Relaxed structures: Al2PAs

In Al2PAs, one As atom in 7 was replaced by Ge or Sn. All runs used one cell of 28 atoms, in which the atoms and the lattice relaxed.

Ge substituting for As in Al2PAs (R3m), 1 in 7, relaxed in PBEsol (VASP):
{"group": "R3", "cell": {"a": 10.396, "c": 19.491}, "sites": [["Al", "3a", 0, 0, 0.0031], ["Al", "3a", 0, 0, 0.4964], ["Al", "9b", 0.0483, 0.2387, 0.6693], ["Al", "9b", 0.0483, 0.2398, 0.164], ["Al", "9b", 0.1436, 0.7158, 0.002], ["Al", "9b", 0.1452, 0.7133, 0.4954], ["As", "9b", 0.0497, 0.2387, 0.5428], ["As", "9b", 0.1431, 0.7151, 0.8756], ["Ge", "3a", 0, 0, 0.8784], ["P", "3a", 0, 0, 0.3746], ["P", "9b", 0.0476, 0.2388, 0.0428], ["P", "9b", 0.1421, 0.7149, 0.3738]]}
